Relaxed structures: Sr3BiO6

In Sr3BiO6, every Sr atom was replaced by Ca or Pb. Each began in the structure of Sr3BiO6, and the atoms and the lattice relaxed within its symmetry.

Sr3BiO6 (R-3), relaxed in OFR2 (VASP):
{"group": "R-3", "cell": {"a": 6.198, "c": 14.75}, "sites": [["Bi", "3b", 0, 0, 0.5], ["O", "18f", 0.0404, 0.2908, 0.5852], ["Sr", "3a", 0, 0, 0], ["Sr", "6c", 0, 0, 0.2708]]}

Sr3BiO6 (R-3), relaxed in BLYP (SIESTA):
{"group": "R-3", "cell": {"a": 6.348, "c": 15.351}, "sites": [["Bi", "3b", 0, 0, 0.5], ["O", "18f", 0.0354, 0.2899, 0.5866], ["Sr", "3a", 0, 0, 0], ["Sr", "6c", 0, 0, 0.2756]]}

Ca3BiO6 (R-3), relaxed in PBEsol (VASP):
{"group": "R-3", "cell": {"a": 5.873, "c": 14.737}, "sites": [["Bi", "3b", 0, 0, 0.5], ["Ca", "3a", 0, 0, 0], ["Ca", "6c", 0, 0, 0.2831], ["O", "18f", 0.0309, 0.2952, 0.5887]]}

Ca3BiO6 (R-3), relaxed in OFR2 (VASP):
{"group": "R-3", "cell": {"a": 5.877, "c": 14.678}, "sites": [["Bi", "3b", 0, 0, 0.5], ["Ca", "3a", 0, 0, 0], ["Ca", "6c", 0, 0, 0.2822], ["O", "18f", 0.0317, 0.7355, 0.5886]]}

Ca3BiO6 (R-3), relaxed in BLYP (SIESTA):
{"group": "R-3", "cell": {"a": 6.014, "c": 15.292}, "sites": [["Bi", "3b", 0, 0, 0.5], ["Ca", "3a", 0, 0, 0], ["Ca", "6c", 0, 0, 0.2858], ["O", "18f", 0.0267, 0.2958, 0.59]]}

Pb3BiO6 (R-3), relaxed in PBEsol (VASP):
{"group": "R-3", "cell": {"a": 6.056, "c": 14.971}, "sites": [["Bi", "3b", 0, 0, 0.5], ["O", "18f", 0.0243, 0.4392, 0.2614], ["Pb", "3a", 0, 0, 0], ["Pb", "6c", 0, 0, 0.276]]}

Pb3BiO6 (R-3), relaxed in OFR2 (VASP):
{"group": "R-3", "cell": {"a": 6.06, "c": 14.943}, "sites": [["Bi", "3b", 0, 0, 0.5], ["O", "18f", 0.0248, 0.439, 0.2615], ["Pb", "3a", 0, 0, 0], ["Pb", "6c", 0, 0, 0.2755]]}

Pb3BiO6 (R-3), relaxed in BLYP (SIESTA):
{"group": "R-3", "cell": {"a": 6.272, "c": 15.607}, "sites": [["Bi", "3b", 0, 0, 0.5], ["O", "18f", 0.0272, 0.5955, 0.2627], ["Pb", "3a", 0, 0, 0], ["Pb", "6c", 0, 0, 0.2782]]}

Ca3BiO6 (R-3), held on the lattice of Sr3BiO6, relaxed in r2SCAN (VASP):
{"group": "R-3", "cell": {"a": 6.222, "c": 14.804}, "sites": [["Bi", "3b", 0, 0, 0.5], ["Ca", "3a", 0, 0, 0], ["Ca", "6c", 0, 0, 0.285], ["O", "18f", 0.0249, 0.284, 0.5892]]}

Ca3BiO6 (R-3), held on the lattice of Sr3BiO6, relaxed in PBEsol (VASP):
{"group": "R-3", "cell": {"a": 6.191, "c": 14.8}, "sites": [["Bi", "3b", 0, 0, 0.5], ["Ca", "3a", 0, 0, 0], ["Ca", "6c", 0, 0, 0.2864], ["O", "18f", 0.0237, 0.2843, 0.5902]]}

Ca3BiO6 (R-3), held on the lattice of Sr3BiO6, relaxed in OFR2 (VASP):
{"group": "R-3", "cell": {"a": 6.198, "c": 14.75}, "sites": [["Bi", "3b", 0, 0, 0.5], ["Ca", "3a", 0, 0, 0], ["Ca", "6c", 0, 0, 0.2855], ["O", "18f", 0.0241, 0.2852, 0.5901]]}

Ca3BiO6 (R-3), held on the lattice of Sr3BiO6, relaxed in BLYP (SIESTA):
{"group": "R-3", "cell": {"a": 6.348, "c": 15.351}, "sites": [["Bi", "3b", 0, 0, 0.5], ["Ca", "3a", 0, 0, 0], ["Ca", "6c", 0, 0, 0.2884], ["O", "18f", 0.0197, 0.2861, 0.5917]]}
